Relaxed structures: SnGe3

The amount of Al in SnGe3 was varied, by putting it in place of one Sn atom in cells of 32 and 16 atoms. In each cell the atoms and the lattice relaxed.

SnGe3 (P63mc), relaxed in LAK (VASP):
{"group": "P6_3mc", "cell": {"a": 4.26, "c": 14.0}, "sites": [["Ge", "2a", 0, 0, 0.0862], ["Ge", "2a", 0, 0, 0.4075], ["Ge", "2b", "1/3", "2/3", 0.8505], ["Sn", "2b", "1/3", "2/3", 0.6557]]}

SnGe3 (P63mc), relaxed in optB88-vdW (CP2K):
{"group": "P6_3mc", "cell": {"a": 4.258, "c": 13.982}, "sites": [["Ge", "2a", 0, 0, 0.0861], ["Ge", "2a", 0, 0, 0.4074], ["Ge", "2b", "1/3", "2/3", 0.8507], ["Sn", "2b", "1/3", "2/3", 0.6558]]}

Al substituting for Sn in SnGe3 (P63mc), 12.5% Al, relaxed in PBE (GPAW):
{"group": "P3m1", "cell": {"a": 8.399, "c": 13.88}, "sites": [["Al", "1a", 0, 0, 0.6587], ["Ge", "1a", 0, 0, 0.8419], ["Ge", "1b", "1/3", "2/3", 0.0842], ["Ge", "1b", "1/3", "2/3", 0.4087], ["Ge", "1b", "1/3", "2/3", 0.5876], ["Ge", "1b", "1/3", "2/3", 0.9051], ["Ge", "1c", "2/3", "1/3", 0.3525], ["Ge", "3d", 0.1665, 0.3329, 0.3512], ["Ge", "3d", 0.3152, 0.1576, 0.5884], ["Ge", "3d", 0.3298, 0.1649, 0.9057], ["Ge", "3d", 0.3331, 0.1665, 0.4099], ["Ge", "3d", 0.3336, 0.1668, 0.0846], ["Ge", "3d", 0.5007, 0.0014, 0.8491], ["Sn", "1c", "2/3", "1/3", 0.158], ["Sn", "3d", 0.1666, 0.3333, 0.1571], ["Sn", "3d", 0.503, 0.0059, 0.6549]]}

Al substituting for Sn in SnGe3 (P63mc), 12.5% Al, relaxed in PBEsol (VASP):
{"group": "P3m1", "cell": {"a": 8.297, "c": 13.731}, "sites": [["Al", "1a", 0, 0, 0.6596], ["Ge", "1a", 0, 0, 0.8426], ["Ge", "1b", "1/3", "2/3", 0.0836], ["Ge", "1b", "1/3", "2/3", 0.4089], ["Ge", "1b", "1/3", "2/3", 0.5877], ["Ge", "1b", "1/3", "2/3", 0.9046], ["Ge", "1c", "2/3", "1/3", 0.3527], ["Ge", "3d", 0.1666, 0.3331, 0.3512], ["Ge", "3d", 0.3146, 0.1573, 0.588], ["Ge", "3d", 0.33, 0.165, 0.9057], ["Ge", "3d", 0.333, 0.1665, 0.4097], ["Ge", "3d", 0.3337, 0.1669, 0.0845], ["Ge", "3d", 0.5008, 0.0016, 0.8491], ["Sn", "1c", "2/3", "1/3", 0.1585], ["Sn", "3d", 0.1667, 0.3335, 0.1574], ["Sn", "3d", 0.5033, 0.0065, 0.655]]}

Al substituting for Sn in SnGe3 (P63mc), 12.5% Al, relaxed in LAK (VASP):
{"group": "P3m1", "cell": {"a": 8.46, "c": 13.982}, "sites": [["Al", "1a", 0, 0, 0.6576], ["Ge", "1a", 0, 0, 0.8409], ["Ge", "1b", "1/3", "2/3", 0.0847], ["Ge", "1b", "1/3", "2/3", 0.4086], ["Ge", "1b", "1/3", "2/3", 0.5869], ["Ge", "1b", "1/3", "2/3", 0.9061], ["Ge", "1c", "2/3", "1/3", 0.3525], ["Ge", "3d", 0.1663, 0.3326, 0.3511], ["Ge", "3d", 0.3157, 0.1578, 0.5888], ["Ge", "3d", 0.3296, 0.1648, 0.9059], ["Ge", "3d", 0.3329, 0.1665, 0.4106], ["Ge", "3d", 0.3334, 0.1667, 0.0844], ["Ge", "3d", 0.5005, 0.0011, 0.8494], ["Sn", "1c", "2/3", "1/3", 0.1573], ["Sn", "3d", 0.1665, 0.333, 0.1567], ["Sn", "3d", 0.5025, 0.005, 0.655]]}

Al substituting for Sn in SnGe3 (P63mc), 12.5% Al, relaxed in optB88-vdW (CP2K):
{"group": "P3m1", "cell": {"a": 8.456, "c": 13.954}, "sites": [["Al", "1a", 0, 0, 0.6578], ["Ge", "1a", 0, 0, 0.8405], ["Ge", "1b", "1/3", "2/3", 0.0843], ["Ge", "1b", "1/3", "2/3", 0.409], ["Ge", "1b", "1/3", "2/3", 0.5877], ["Ge", "1b", "1/3", "2/3", 0.9053], ["Ge", "1c", "2/3", "1/3", 0.3531], ["Ge", "3d", 0.1664, 0.3328, 0.3514], ["Ge", "3d", 0.314, 0.157, 0.5892], ["Ge", "3d", 0.3294, 0.1647, 0.9056], ["Ge", "3d", 0.3328, 0.1664, 0.4107], ["Ge", "3d", 0.3334, 0.1667, 0.0844], ["Ge", "3d", 0.5007, 0.0014, 0.8491], ["Sn", "1c", "2/3", "1/3", 0.1576], ["Sn", "3d", 0.1666, 0.3332, 0.1568], ["Sn", "3d", 0.5029, 0.0058, 0.6544]]}

Al substituting for Sn in SnGe3 (P63mc), 25% Al, relaxed in PBE (GPAW):
16
Lattice="2.0922 -3.6237 0 -4.1843 0 0 0 0 -27.6955" pbc="T T T"
Ge 0 0 -26.446
Ge -2.092 -1.208 -25.651
Sn -2.092 -1.208 -22.951
Ge 0 0 -21.942
Ge 0 0 -19.456
Ge 0 -2.416 -18.659
Sn 0 -2.416 -15.96
Ge 0 0 -14.923
Ge 0 0 -12.433
Ge -2.092 -1.208 -11.601
Al -2.092 -1.208 -9.043
Ge 0 0 -8.261
Ge 0 0 -5.785
Ge 0 -2.416 -4.959
Sn 0 -2.416 -2.26
Ge 0 0 -1.234

Al substituting for Sn in SnGe3 (P63mc), 25% Al, relaxed in PBEsol (VASP):
16
Lattice="2.0667 -3.5797 0 -4.1335 0 0 0 0 -27.4002" pbc="T T T"
Ge 0 0 -26.162
Ge -2.067 -1.193 -25.378
Sn -2.067 -1.193 -22.712
Ge 0 0 -21.705
Ge 0 0 -19.248
Ge 0 -2.386 -18.462
Sn 0 -2.386 -15.796
Ge 0 0 -14.759
Ge 0 0 -12.299
Ge -2.067 -1.193 -11.478
Al -2.067 -1.193 -8.946
Ge 0 0 -8.17
Ge 0 0 -5.721
Ge 0 -2.386 -4.908
Sn 0 -2.386 -2.242
Ge 0 0 -1.216

Al substituting for Sn in SnGe3 (P63mc), 25% Al, relaxed in optB88-vdW (CP2K):
16
Lattice="2.1044 -3.6449 0 -4.2088 0 0 0 0 -27.8553" pbc="T T T"
Ge 0 0 -26.607
Ge -2.104 -1.215 -25.8
Sn -2.104 -1.215 -23.077
Ge 0 0 -22.067
Ge 0 0 -19.568
Ge 0 -2.43 -18.76
Sn 0 -2.43 -16.036
Ge 0 0 -14.996
Ge 0 0 -12.497
Ge -2.104 -1.215 -11.644
Al -2.104 -1.215 -9.085
Ge 0 0 -8.333
Ge 0 0 -5.844
Ge 0 -2.43 -5.002
Sn 0 -2.43 -2.28
Ge 0 0 -1.246
